Pd3Fe (I4/mmm)

Pd3Fe was derived from Ni3Fe (Pm-3m) by replacing Ni by Pd, then relaxing it anew from a structure of space group I4/mmm.

How was it computed?
Structure relaxed by PBE in the program VASP. Also run on that structure: rSCAN (VASP). Relaxed separately: the machine-learned potential MACE-MPA-0.

Computing times, on virtual CPUs of a shared server
Method | k-points | One run
PBE (VASP) | 13×13×13 | 3.4 min on 6 CPUs
rSCAN (VASP) | 13×13×13 | 7.5 min on 12 CPUs
MACE-MPA-0 | n/a | under 1 s on 1 CPU
One run is the wall time to compute the 4-atom cell from scratch, at fixed geometry with those k-points, plus any analysis of its bands, orbitals and charges, which differs between methods.

Bulk Pd3Fe (I4/mmm) was computed with parallel spins. At its relaxed geometry under PBE, the lower of two antiparallel starts ends about 80 meV per magnetic atom higher, and no other order was tried.

Where are the atoms?
data_Pd3Fe
_symmetry_space_group_name_H-M 'I4/mmm'
_symmetry_Int_Tables_number 139
_cell_length_a 3.9
_cell_length_b 3.9
_cell_length_c 7.722
_cell_angle_alpha 90
_cell_angle_beta 90
_cell_angle_gamma 90
loop_
_atom_site_label
_atom_site_fract_x
_atom_site_fract_y
_atom_site_fract_z
Fe1 0 0 0
Pd1 0 0 0.5
Pd2 0 0.5 0.25

What is known of its stability?
At 0 K, MACE-MPA-0 finds no imaginary vibration in a supercell of 32 atoms.

What does the calculation predict?
Property | Method and value
Formation energy (eV/atom) | PBE gives −0.096, MACE-MPA-0 gives −0.102
Spin moment per atom (μB) | PBE gives 1.01, rSCAN gives 1.04
Volume per atom (Å³) | PBE gives 14.68, MACE-MPA-0 gives 14.74
Bulk modulus (GPa) | MACE-MPA-0 gives 170

It has no band gap in PBE, and the states at the Fermi level are mainly Pd d and Fe d.

What has been measured?
The measured saturation moment per atom is 1.004 μB (quoted by Burzo et al., 2010; on samples of about this composition whose sites are disordered; it includes the orbital moment), while PBE gives 1.01 μB. The measured ordered moment of Fe is 2.98 μB (quoted by Burzo et al., 2010; on samples of about this composition whose sites are disordered; it includes the orbital moment), while PBE gives 3.26 μB.